Relaxed structures: SiC

Biaxial strain was applied to SiC in the (0001) plane. Positive strain is tensile. The atoms and the rest of the lattice relaxed, so that the only stress is the imposed one.

SiC (P3m1), +1.2% biaxial strain in the (0001) plane, relaxed in PBEsol:
{"group": "P3m1", "cell": {"a": 3.116, "c": 25.119}, "sites": [["C", "1a", 0, 0, 0.275], ["C", "1a", 0, 0, 0.475], ["C", "1a", 0, 0, 0.6751], ["C", "1a", 0, 0, 0.8752], ["C", "1b", "1/3", "2/3", 0.0753], ["C", "1b", "1/3", "2/3", 0.3753], ["C", "1b", "1/3", "2/3", 0.7754], ["C", "1c", "2/3", "1/3", 0.1751], ["C", "1c", "2/3", "1/3", 0.5753], ["C", "1c", "2/3", "1/3", 0.9751], ["Si", "1a", 0, 0, 0.1997], ["Si", "1a", 0, 0, 0.3998], ["Si", "1a", 0, 0, 0.5998], ["Si", "1a", 0, 0, 0.7999], ["Si", "1b", "1/3", "2/3", 0.2998], ["Si", "1b", "1/3", "2/3", 0.6999], ["Si", "1b", "1/3", "2/3", 0.9998], ["Si", "1c", "2/3", "1/3", 0.0998], ["Si", "1c", "2/3", "1/3", 0.4998], ["Si", "1c", "2/3", "1/3", 0.8998]]}

SiC (P3m1), +2.4% biaxial strain in the (0001) plane, relaxed in PBEsol:
{"group": "P3m1", "cell": {"a": 3.152, "c": 25.059}, "sites": [["C", "1a", 0, 0, 0.2751], ["C", "1a", 0, 0, 0.4751], ["C", "1a", 0, 0, 0.6752], ["C", "1a", 0, 0, 0.8753], ["C", "1b", "1/3", "2/3", 0.0755], ["C", "1b", "1/3", "2/3", 0.3754], ["C", "1b", "1/3", "2/3", 0.7755], ["C", "1c", "2/3", "1/3", 0.1752], ["C", "1c", "2/3", "1/3", 0.5755], ["C", "1c", "2/3", "1/3", 0.9752], ["Si", "1a", 0, 0, 0.1996], ["Si", "1a", 0, 0, 0.3996], ["Si", "1a", 0, 0, 0.5997], ["Si", "1a", 0, 0, 0.7998], ["Si", "1b", "1/3", "2/3", 0.2997], ["Si", "1b", "1/3", "2/3", 0.6998], ["Si", "1b", "1/3", "2/3", 0.9997], ["Si", "1c", "2/3", "1/3", 0.0997], ["Si", "1c", "2/3", "1/3", 0.4997], ["Si", "1c", "2/3", "1/3", 0.8996]]}

SiC (P3m1), +3.6% biaxial strain in the (0001) plane, relaxed in PBEsol:
{"group": "P3m1", "cell": {"a": 3.189, "c": 25.003}, "sites": [["C", "1a", 0, 0, 0.2752], ["C", "1a", 0, 0, 0.4752], ["C", "1a", 0, 0, 0.6753], ["C", "1a", 0, 0, 0.8754], ["C", "1b", "1/3", "2/3", 0.0756], ["C", "1b", "1/3", "2/3", 0.3756], ["C", "1b", "1/3", "2/3", 0.7757], ["C", "1c", "2/3", "1/3", 0.1754], ["C", "1c", "2/3", "1/3", 0.5756], ["C", "1c", "2/3", "1/3", 0.9753], ["Si", "1a", 0, 0, 0.1994], ["Si", "1a", 0, 0, 0.3995], ["Si", "1a", 0, 0, 0.5996], ["Si", "1a", 0, 0, 0.7997], ["Si", "1b", "1/3", "2/3", 0.2996], ["Si", "1b", "1/3", "2/3", 0.6997], ["Si", "1b", "1/3", "2/3", 0.9996], ["Si", "1c", "2/3", "1/3", 0.0996], ["Si", "1c", "2/3", "1/3", 0.4996], ["Si", "1c", "2/3", "1/3", 0.8995]]}

SiC (P3m1), +3.6% biaxial strain in the (0001) plane, other dimensions held, relaxed in PBEsol:
{"group": "P3m1", "cell": {"a": 3.189, "c": 25.182}, "sites": [["C", "1a", 0, 0, 0.2751], ["C", "1a", 0, 0, 0.4752], ["C", "1a", 0, 0, 0.6752], ["C", "1a", 0, 0, 0.8753], ["C", "1b", "1/3", "2/3", 0.0755], ["C", "1b", "1/3", "2/3", 0.3755], ["C", "1b", "1/3", "2/3", 0.7756], ["C", "1c", "2/3", "1/3", 0.1753], ["C", "1c", "2/3", "1/3", 0.5755], ["C", "1c", "2/3", "1/3", 0.9752], ["Si", "1a", 0, 0, 0.1995], ["Si", "1a", 0, 0, 0.3996], ["Si", "1a", 0, 0, 0.5997], ["Si", "1a", 0, 0, 0.7997], ["Si", "1b", "1/3", "2/3", 0.2996], ["Si", "1b", "1/3", "2/3", 0.6998], ["Si", "1b", "1/3", "2/3", 0.9997], ["Si", "1c", "2/3", "1/3", 0.0997], ["Si", "1c", "2/3", "1/3", 0.4997], ["Si", "1c", "2/3", "1/3", 0.8996]]}
